Crystal record: EuFe6Al6 (Immm)

The starting structure is that of PrFe6Al6 (Immm), with Pr replaced by Eu.

VASP relaxed the atoms and the lattice in PBE+U, with PBE PAW potentials (Al, Fe_pv, Eu), a 520 eV cutoff, Gaussian smearing of 0.1 eV, U = 6 eV on Eu f and 6×6×6 k-points along the computed cell's own vectors. The spins are collinear and spin–orbit coupling is left out, so no moment has an orbital part. An atom's moment is the part within a sphere round it, so the atoms' moments needn't add up to the cell's. In a test, such moments on V to Ni lay typically 0.2 to 0.4 μB from measured ordered moments.

Computing times, on virtual CPUs of a shared Intel Xeon server
Method | k-points | Work | Runs | Total CPU time
PBE+U (VASP) | 6×6×6 | 1 cell of 13 atoms, relaxed | 5 | 18 h
A total includes any relaxation, mostly from another method's geometry, and further runs for band edges, spin states, other properties or references, whose cells and meshes can differ.

The PBE+U formation energy is against the pure elements, each relaxed by the same method, and has no fitted corrections. In a test on known compounds, such values lay typically 0.05 eV per atom from measured enthalpies, and over 0.18 in one case of ten. It doesn't show whether the crystal is stable against other compounds.

Net spin moment of the 13-atom cell: PBE+U gives 3.22 μB
Formation energy: PBE+U gives −0.274 eV/atom
Volume: PBE+U gives 14.40 Å³ per atom

In PBE+U the state given has antiparallel spins that don't cancel, and no gap or one of under 0.1 eV. Its spins started with sizes of 3 μB on Fe and 7 μB on Eu. The crystal was relaxed from a start with the spin of Eu opposed to those of the 3d metals. No other order was tried, so the true one is left open. The relaxation kept the symmetry of the atoms and their starting spins. Any distortions of under 0.02 Å were then averaged out.

The crystal is orthorhombic, Immm (No. 71), with a = 5.009 Å, b = 8.587 Å, c = 8.705 Å. These and the sites are of the conventional cell, and the computed one has 13 atoms.

Element | Site | Position | Spin moment in PBE+U (μB)
Al | 4i | 0, 0, 0.3469 | −0.04
Al | 4g | 0, 0.3361, 0 | −0.04
Al | 4j | 1/2, 0, 0.1943 | −0.04
Fe | 8k | 1/4, 1/4, 1/4 | 1.84
Fe | 4h | 1/2, 0.2438, 0 | 1.92
Eu | 2a | 0, 0, 0 | −6.72